Relaxed structures: Th3B2C3

In Th3B2C3, one B atom in 8 was replaced by O, S or Ga. All runs used one cell of 32 atoms, in which the atoms and the lattice relaxed.

O substituting for B in Th3B2C3 (P2/m), 1 in 8, relaxed in r2SCAN:
32
Lattice="0 7.5597 0 -1.3516 -3.7798 -7.3699 -8.5547 0 3.6211" pbc="T T T"
C -1.017 -1.878 -5.501
C -1.017 1.878 -5.501
Th -3.741 -1.876 -5.016
Th -3.741 1.876 -5.016
B -5.947 0 -4.272
C -7.455 0 -4.174
C -7.393 3.78 -4.239
B -5.919 3.78 -4.061
Th -0.71 0 -3.677
Th -0.682 3.78 -3.657
C -3.16 0 -3.246
C -3.134 3.78 -3.17
B -4.655 3.78 -3.056
B -4.716 0 -2.933
Th -6.96 -1.916 -2.376
Th -6.96 1.916 -2.376
B -5.408 0 -1.373
Th -3.073 1.879 -1.35
Th -3.073 5.68 -1.35
C -6.649 0 -0.575
B -5.258 3.78 -0.586
C -6.771 3.78 -0.467
Th -0.043 0 0.005
Th -0.014 3.78 -0.001
C -2.369 0 0.445
C -2.495 3.78 0.423
B -4.008 3.78 0.546
O -3.753 0 0.572
Th -6.202 1.901 1.309
Th -6.202 5.658 1.309
C -8.758 1.878 1.756
C -8.758 5.682 1.756

O substituting for B in Th3B2C3 (P2/m), 1 in 8, relaxed in PBEsol:
32
Lattice="0 7.5009 0 -1.3709 -3.7505 -7.1707 -8.4731 0 3.4859" pbc="T T T"
C -1.033 -1.866 -5.368
C -1.033 1.866 -5.368
Th -3.731 -1.881 -4.851
Th -3.731 1.881 -4.851
B -5.907 0 -4.483
C -7.423 0 -4.171
C -7.32 3.75 -4.174
B -5.86 3.75 -3.925
Th -0.722 0 -3.58
Th -0.697 3.75 -3.563
C -3.141 0 -3.172
C -3.124 3.75 -3.051
B -4.694 0 -2.909
B -4.663 3.75 -2.725
Th -6.905 -1.875 -2.387
Th -6.905 1.875 -2.387
B -5.364 0 -1.348
Th -3.057 1.874 -1.285
Th -3.057 5.627 -1.285
B -5.204 3.75 -0.804
C -6.629 0 -0.576
C -6.733 3.75 -0.54
Th -0.028 0 -0.004
Th -0.017 3.75 -0.009
C -2.343 0 0.446
C -2.472 3.75 0.463
O -3.703 0 0.701
B -3.996 3.75 0.75
Th -6.123 1.888 1.177
Th -6.123 5.613 1.177
C -8.725 1.86 1.672
C -8.725 5.641 1.672

S substituting for B in Th3B2C3 (P2/m), 1 in 8, relaxed in r2SCAN:
32
Lattice="0 7.6094 0 -1.3287 -3.8047 -7.3843 -8.5849 0 3.6602" pbc="T T T"
Th -1.328 0 -7.379
C -1.044 -1.902 -5.516
C -1.044 1.902 -5.516
Th -3.692 -1.871 -5.027
Th -3.692 1.871 -5.027
C -7.437 0 -4.153
B -5.927 0 -4.221
C -7.413 3.805 -4.172
B -5.925 3.805 -4.066
C -3.137 0 -3.219
C -3.118 3.805 -3.22
B -4.63 3.805 -3.109
B -4.698 0 -2.901
Th -6.914 -1.913 -2.343
Th -6.914 1.913 -2.343
Th -3.01 1.925 -1.391
Th -3.01 5.684 -1.391
B -5.324 0 -1.221
C -6.726 0 -0.586
B -5.26 3.805 -0.531
C -6.77 3.805 -0.442
Th -9.248 0 -0.035
Th -9.244 3.805 -0.036
C -2.374 0 0.442
C -2.474 3.805 0.425
S -4.121 0 0.538
B -3.987 3.805 0.547
Th -6.229 1.927 1.347
Th -6.229 5.683 1.347
C -8.852 1.902 1.807
C -8.852 5.707 1.807
Th -8.58 0 3.658

S substituting for B in Th3B2C3 (P2/m), 1 in 8, relaxed in PBEsol:
32
Lattice="0 7.5271 0 -1.3649 -3.7635 -7.1716 -8.5139 0 3.4999" pbc="T T T"
C -1.04 -1.88 -5.373
C -1.04 1.88 -5.373
Th -3.718 -1.872 -4.844
Th -3.718 1.872 -4.844
B -5.909 0 -4.466
C -7.431 0 -4.152
C -7.371 3.764 -4.114
B -5.863 3.764 -3.995
Th -9.852 3.764 -3.68
Th -0.689 0 -3.584
Th -0.686 3.764 -3.585
C -3.132 0 -3.139
C -3.127 3.764 -3.087
B -4.687 0 -2.882
B -4.663 3.764 -2.749
Th -6.882 -1.879 -2.379
Th -6.882 1.879 -2.379
Th -3.033 1.898 -1.302
Th -3.033 5.629 -1.302
B -5.325 0 -1.247
B -5.208 3.764 -0.789
C -6.7 0 -0.598
C -6.745 3.764 -0.54
Th -0.006 3.764 0.001
C -2.328 0 0.441
C -2.468 3.764 0.468
S -4.051 0 0.706
B -3.997 3.764 0.756
Th -6.164 1.909 1.194
Th -6.164 5.618 1.194
C -8.819 1.878 1.699
C -8.819 5.649 1.699

Ga substituting for B in Th3B2C3 (P2/m), 1 in 8, relaxed in r2SCAN:
32
Lattice="0 7.6515 0 -1.327 -3.8258 -7.3302 -8.698 0 3.6561" pbc="T T T"
Th -1.327 0 -7.323
C -1.007 -1.894 -5.481
C -1.007 1.894 -5.481
Th -3.676 -1.875 -5.015
Th -3.676 1.875 -5.015
B -5.99 3.826 -4.29
C -7.489 0 -4.099
B -6 0 -4.071
C -7.517 3.826 -4.093
Th -0.664 0 -3.671
Th -9.975 3.826 -3.677
Th -0.668 3.826 -3.666
C -3.185 0 -3.166
B -4.682 3.826 -3.215
C -3.185 3.826 -3.232
B -4.74 0 -2.855
Th -6.98 -1.948 -2.312
Th -6.98 1.948 -2.312
Th -3.035 1.899 -1.365
Th -3.035 5.753 -1.365
B -5.412 0 -1.027
C -6.891 0 -0.59
B -5.344 3.826 -0.495
C -6.857 3.826 -0.412
C -2.292 0 0.447
C -2.504 3.826 0.415
B -4.01 3.826 0.469
Ga -4.18 0 0.805
Th -6.372 1.939 1.355
Th -6.372 5.712 1.355
C -8.987 1.938 1.807
C -8.987 5.714 1.807

Ga substituting for B in Th3B2C3 (P2/m), 1 in 8, relaxed in PBEsol:
32
Lattice="0 7.5629 0 -1.3332 -3.7814 -7.1608 -8.6299 0 3.552" pbc="T T T"
Th -1.336 0 -7.151
C -1.015 -1.873 -5.354
C -1.015 1.873 -5.354
Th -3.693 -1.868 -4.855
Th -3.693 1.868 -4.855
B -5.931 3.781 -4.163
B -5.956 0 -4.138
C -7.469 0 -4.044
C -7.462 3.781 -4.024
Th -0.672 0 -3.583
Th -9.904 3.781 -3.618
Th -0.672 3.781 -3.589
C -3.169 0 -3.108
C -3.158 3.781 -3.108
B -4.684 3.781 -2.878
B -4.72 0 -2.805
Th -6.927 -1.91 -2.307
Th -6.927 1.91 -2.307
Th -3.02 1.886 -1.316
Th -3.02 5.677 -1.316
B -5.375 0 -1.025
B -5.272 3.781 -0.717
C -6.85 0 -0.575
C -6.809 3.781 -0.474
C -2.262 0 0.436
C -2.496 3.781 0.426
B -4.013 3.781 0.52
Ga -4.146 0 0.8
Th -6.303 1.937 1.267
Th -6.303 5.626 1.267
C -8.921 1.913 1.745
C -8.921 5.649 1.745
